Relaxed structures: C10H10F6IN2P

Biaxial strain was applied to C10H10F6IN2P in the (100) plane. Positive strain is tensile. The atoms and the rest of the lattice relaxed, so that the only stress is the imposed one.

C10H10F6IN2P (C2/m), -0.5% biaxial strain in the (100) plane, relaxed in r2SCAN+D3(BJ):
{"group": "C2/m", "cell": {"a": 13.675, "b": 6.546, "c": 8.119, "beta": 105.44}, "sites": [["C", "4i", 0.1489, 0, 0.2598], ["C", "4i", 0.1698, 0.5, 0.6588], ["C", "4i", 0.172, 0.5, 0.4887], ["C", "4i", 0.2353, 0, 0.549], ["C", "4i", 0.2394, 0, 0.2139], ["F", "4i", 0.1214, 0.5, 0.0853], ["F", "8j", 0.0137, 0.3254, 0.867], ["H", "4i", 0.0759, 0, 0.1669], ["H", "4i", 0.0986, 0.5, 0.6926], ["H", "4i", 0.1034, 0.5, 0.3852], ["H", "4i", 0.2292, 0, 0.679], ["H", "4i", 0.2383, 0, 0.0802], ["I", "2c", 0, 0, 0.5], ["N", "4i", 0.1483, 0, 0.4244], ["P", "2b", 0, 0.5, 0]]}

C10H10F6IN2P (C2/m), -0.5% biaxial strain in the (100) plane, relaxed in rVV10:
{"group": "C2/m", "cell": {"a": 13.774, "b": 6.53, "c": 8.124, "beta": 105.61}, "sites": [["C", "4i", 0.1494, 0, 0.2558], ["C", "4i", 0.1693, 0.5, 0.6624], ["C", "4i", 0.1711, 0.5, 0.4912], ["C", "4i", 0.2364, 0, 0.547], ["C", "4i", 0.2398, 0, 0.2096], ["F", "4i", 0.1231, 0.5, 0.0847], ["F", "8j", 0.0127, 0.3217, 0.8639], ["H", "4i", 0.0765, 0, 0.1621], ["H", "4i", 0.0982, 0.5, 0.6963], ["H", "4i", 0.1023, 0.5, 0.3873], ["H", "4i", 0.2308, 0, 0.6781], ["H", "4i", 0.2385, 0, 0.0751], ["I", "2c", 0, 0, 0.5], ["N", "4i", 0.149, 0, 0.4217], ["P", "2b", 0, 0.5, 0]]}

C10H10F6IN2P (C2/m), -0.5% biaxial strain in the (100) plane, relaxed in r2SCAN+D4:
{"group": "C2/m", "cell": {"a": 13.676, "b": 6.573, "c": 8.142, "beta": 105.44}, "sites": [["C", "4i", 0.1489, 0, 0.2609], ["C", "4i", 0.1698, 0.5, 0.6579], ["C", "4i", 0.1721, 0.5, 0.4883], ["C", "4i", 0.2352, 0, 0.5491], ["C", "4i", 0.2394, 0, 0.2151], ["F", "4i", 0.1214, 0.5, 0.0851], ["F", "8j", 0.0137, 0.3261, 0.8673], ["H", "4i", 0.076, 0, 0.1682], ["H", "4i", 0.0986, 0.5, 0.6915], ["H", "4i", 0.1035, 0.5, 0.385], ["H", "4i", 0.2291, 0, 0.6788], ["H", "4i", 0.2384, 0, 0.0819], ["I", "2c", 0, 0, 0.5], ["N", "4i", 0.1482, 0, 0.425], ["P", "2b", 0, 0.5, 0]]}

C10H10F6IN2P (C2/m), -1% biaxial strain in the (100) plane, relaxed in r2SCAN+D3(BJ):
{"group": "C2/m", "cell": {"a": 13.714, "b": 6.513, "c": 8.078, "beta": 105.27}, "sites": [["C", "4i", 0.1489, 0, 0.2588], ["C", "4i", 0.1705, 0.5, 0.6597], ["C", "4i", 0.1729, 0.5, 0.4888], ["C", "4i", 0.2346, 0, 0.5491], ["C", "4i", 0.2392, 0, 0.2125], ["F", "4i", 0.1209, 0.5, 0.0851], ["F", "8j", 0.0137, 0.3246, 0.8663], ["H", "4i", 0.0764, 0, 0.1655], ["H", "4i", 0.0994, 0.5, 0.6935], ["H", "4i", 0.1046, 0.5, 0.385], ["H", "4i", 0.2283, 0, 0.6797], ["H", "4i", 0.2383, 0, 0.0783], ["I", "2c", 0, 0, 0.5], ["N", "4i", 0.148, 0, 0.4241], ["P", "2b", 0, 0.5, 0]]}

C10H10F6IN2P (C2/m), -1% biaxial strain in the (100) plane, relaxed in rVV10:
{"group": "C2/m", "cell": {"a": 13.819, "b": 6.497, "c": 8.084, "beta": 105.4}, "sites": [["C", "4i", 0.1495, 0, 0.2548], ["C", "4i", 0.17, 0.5, 0.6631], ["C", "4i", 0.1722, 0.5, 0.4912], ["C", "4i", 0.2356, 0, 0.5472], ["C", "4i", 0.2397, 0, 0.2084], ["F", "4i", 0.1226, 0.5, 0.0846], ["F", "8j", 0.0128, 0.3208, 0.8632], ["H", "4i", 0.077, 0, 0.1608], ["H", "4i", 0.099, 0.5, 0.697], ["H", "4i", 0.1037, 0.5, 0.387], ["H", "4i", 0.2298, 0, 0.6788], ["H", "4i", 0.2387, 0, 0.0734], ["I", "2c", 0, 0, 0.5], ["N", "4i", 0.1487, 0, 0.4214], ["P", "2b", 0, 0.5, 0]]}

C10H10F6IN2P (C2/m), -1% biaxial strain in the (100) plane, relaxed in r2SCAN+D4:
{"group": "C2/m", "cell": {"a": 13.715, "b": 6.54, "c": 8.101, "beta": 105.27}, "sites": [["C", "4i", 0.1489, 0, 0.2598], ["C", "4i", 0.1705, 0.5, 0.6587], ["C", "4i", 0.173, 0.5, 0.4884], ["C", "4i", 0.2345, 0, 0.5492], ["C", "4i", 0.2392, 0, 0.2138], ["F", "4i", 0.1209, 0.5, 0.0848], ["F", "8j", 0.0136, 0.3253, 0.8666], ["H", "4i", 0.0764, 0, 0.1668], ["H", "4i", 0.0994, 0.5, 0.6925], ["H", "4i", 0.1047, 0.5, 0.3848], ["H", "4i", 0.2282, 0, 0.6794], ["H", "4i", 0.2384, 0, 0.08], ["I", "2c", 0, 0, 0.5], ["N", "4i", 0.148, 0, 0.4246], ["P", "2b", 0, 0.5, 0]]}

C10H10F6IN2P (C2/m), -1.5% biaxial strain in the (100) plane, relaxed in r2SCAN+D3(BJ):
{"group": "C2/m", "cell": {"a": 13.755, "b": 6.48, "c": 8.037, "beta": 105.1}, "sites": [["C", "4i", 0.1489, 0, 0.2576], ["C", "4i", 0.1711, 0.5, 0.6606], ["C", "4i", 0.1739, 0.5, 0.4889], ["C", "4i", 0.2339, 0, 0.5491], ["C", "4i", 0.239, 0, 0.2112], ["F", "4i", 0.1205, 0.5, 0.0847], ["F", "8j", 0.0136, 0.3237, 0.8655], ["H", "4i", 0.0767, 0, 0.164], ["H", "4i", 0.1002, 0.5, 0.6945], ["H", "4i", 0.1059, 0.5, 0.3848], ["H", "4i", 0.2274, 0, 0.6803], ["H", "4i", 0.2383, 0, 0.0763], ["I", "2c", 0, 0, 0.5], ["N", "4i", 0.1477, 0, 0.4237], ["P", "2b", 0, 0.5, 0]]}

C10H10F6IN2P (C2/m), -1.5% biaxial strain in the (100) plane, relaxed in rVV10:
{"group": "C2/m", "cell": {"a": 13.863, "b": 6.464, "c": 8.043, "beta": 105.21}, "sites": [["C", "4i", 0.1496, 0, 0.2538], ["C", "4i", 0.1706, 0.5, 0.6638], ["C", "4i", 0.1732, 0.5, 0.4912], ["C", "4i", 0.2348, 0, 0.5473], ["C", "4i", 0.2395, 0, 0.2071], ["F", "4i", 0.1221, 0.5, 0.0845], ["F", "8j", 0.0129, 0.3199, 0.8626], ["H", "4i", 0.0775, 0, 0.1594], ["H", "4i", 0.0998, 0.5, 0.6978], ["H", "4i", 0.1052, 0.5, 0.3867], ["H", "4i", 0.2287, 0, 0.6794], ["H", "4i", 0.2388, 0, 0.0715], ["I", "2c", 0, 0, 0.5], ["N", "4i", 0.1485, 0, 0.421], ["P", "2b", 0, 0.5, 0]]}

C10H10F6IN2P (C2/m), -1.5% biaxial strain in the (100) plane, relaxed in r2SCAN+D4:
{"group": "C2/m", "cell": {"a": 13.756, "b": 6.507, "c": 8.06, "beta": 105.1}, "sites": [["C", "4i", 0.1489, 0, 0.2588], ["C", "4i", 0.1712, 0.5, 0.6597], ["C", "4i", 0.1739, 0.5, 0.4886], ["C", "4i", 0.2338, 0, 0.5493], ["C", "4i", 0.239, 0, 0.2125], ["F", "4i", 0.1205, 0.5, 0.0844], ["F", "8j", 0.0135, 0.3244, 0.8659], ["H", "4i", 0.0768, 0, 0.1653], ["H", "4i", 0.1002, 0.5, 0.6935], ["H", "4i", 0.1061, 0.5, 0.3846], ["H", "4i", 0.2273, 0, 0.6801], ["H", "4i", 0.2384, 0, 0.078], ["I", "2c", 0, 0, 0.5], ["N", "4i", 0.1477, 0, 0.4242], ["P", "2b", 0, 0.5, 0]]}

C10H10F6IN2P (C2/m), -1.5% biaxial strain in the (100) plane, other dimensions held, relaxed in r2SCAN+D3(BJ):
{"group": "C2/m", "cell": {"a": 13.621, "b": 6.48, "c": 8.038, "beta": 105.37}, "sites": [["C", "4i", 0.1495, 0, 0.2569], ["C", "4i", 0.1686, 0.5, 0.6598], ["C", "4i", 0.1713, 0.5, 0.4883], ["C", "4i", 0.2355, 0, 0.5491], ["C", "4i", 0.2406, 0, 0.2111], ["F", "4i", 0.1217, 0.5, 0.0862], ["F", "8j", 0.014, 0.3236, 0.8659], ["H", "4i", 0.0765, 0, 0.1628], ["H", "4i", 0.0969, 0.5, 0.6931], ["H", "4i", 0.1026, 0.5, 0.3837], ["H", "4i", 0.2289, 0, 0.6802], ["H", "4i", 0.2399, 0, 0.0764], ["I", "2c", 0, 0, 0.5], ["N", "4i", 0.1485, 0, 0.423], ["P", "2b", 0, 0.5, 0]]}

C10H10F6IN2P (C2/m), -1.5% biaxial strain in the (100) plane, other dimensions held, relaxed in rVV10:
{"group": "C2/m", "cell": {"a": 13.708, "b": 6.464, "c": 8.044, "beta": 105.43}, "sites": [["C", "4i", 0.1512, 0, 0.2543], ["C", "4i", 0.1669, 0.5, 0.6604], ["C", "4i", 0.17, 0.5, 0.4881], ["C", "4i", 0.2367, 0, 0.5489], ["C", "4i", 0.2425, 0, 0.2092], ["F", "4i", 0.1237, 0.5, 0.0839], ["F", "8j", 0.0124, 0.3199, 0.8624], ["H", "4i", 0.0785, 0, 0.1589], ["H", "4i", 0.095, 0.5, 0.693], ["H", "4i", 0.1014, 0.5, 0.3828], ["H", "4i", 0.23, 0, 0.6806], ["H", "4i", 0.2424, 0, 0.0739], ["I", "2c", 0, 0, 0.5], ["N", "4i", 0.1496, 0, 0.4213], ["P", "2b", 0, 0.5, 0]]}

C10H10F6IN2P (C2/m), -1.5% biaxial strain in the (100) plane, other dimensions held, relaxed in r2SCAN+D4:
{"group": "C2/m", "cell": {"a": 13.627, "b": 6.507, "c": 8.061, "beta": 105.39}, "sites": [["C", "4i", 0.1493, 0, 0.2579], ["C", "4i", 0.1689, 0.5, 0.6594], ["C", "4i", 0.1715, 0.5, 0.4883], ["C", "4i", 0.2354, 0, 0.549], ["C", "4i", 0.2402, 0, 0.212], ["F", "4i", 0.1217, 0.5, 0.0858], ["F", "8j", 0.0139, 0.3243, 0.8662], ["H", "4i", 0.0763, 0, 0.1641], ["H", "4i", 0.0973, 0.5, 0.6928], ["H", "4i", 0.1028, 0.5, 0.3841], ["H", "4i", 0.2289, 0, 0.6798], ["H", "4i", 0.2395, 0, 0.0776], ["I", "2c", 0, 0, 0.5], ["N", "4i", 0.1483, 0, 0.4234], ["P", "2b", 0, 0.5, 0]]}
